Trigonal In2GaAlO4 from first principles

In2GaAlO4 was derived from Cu2GaAlO4 (P-3m1; itself made from CuGaO2 by substitution) by replacing Cu by In.

How was it computed?
VASP relaxed the cell in PBEsol, with PBE PAW potentials (O, Al, Ga_d, In_d), a 520 eV cutoff, Gaussian smearing of 0.1 eV. A copy was also relaxed with the machine-learned potential MACE-MPA-0.

Computing times, on virtual CPUs of a shared server
Method | k-points | One run
PBEsol (VASP) | 14×14×3 | 2.4 min on 1 CPU
SCAN (VASP) | 14×14×3 | 7.5 min on 4 CPUs
MACE-MPA-0 | n/a | under 1 s on 1 CPU
One run is the wall time to compute the 8-atom cell from scratch, at fixed geometry with those k-points, plus any analysis of its bands, orbitals and charges, which differs between methods.

What does the calculation predict?
Property | PBEsol | MACE-MPA-0
Formation energy (eV/atom) | −1.888 | −1.855
Volume per atom (Å³) | 12.20 | 12.97
Bulk modulus (GPa) | 153 | 131
Shear modulus (GPa) | 85 | 65
Highest TO phonon at Γ (cm⁻¹) | 697 | 585

It has no band gap in PBEsol.

What is known of its stability?
At 0 K, PBEsol finds no imaginary vibration at the zone centre.

Where are the atoms?
The crystal is trigonal (P-3m1). Its primitive cell in fractional coordinates:
a, b, c = 2.947, 2.947, 12.985 Å; α, β, γ = 90°, 90°, 120°
O 0.3333 0.6667 0.4206
O 0.6667 0.3333 0.9268
O 0.3333 0.6667 0.0732
O 0.6667 0.3333 0.5794
Al 0 0 0
In 0.6667 0.3333 0.7528
In 0.3333 0.6667 0.2472
Ga 0 0 0.5

Al has 6 O at 1.95 Å; Ga has 6 O at 1.99 Å.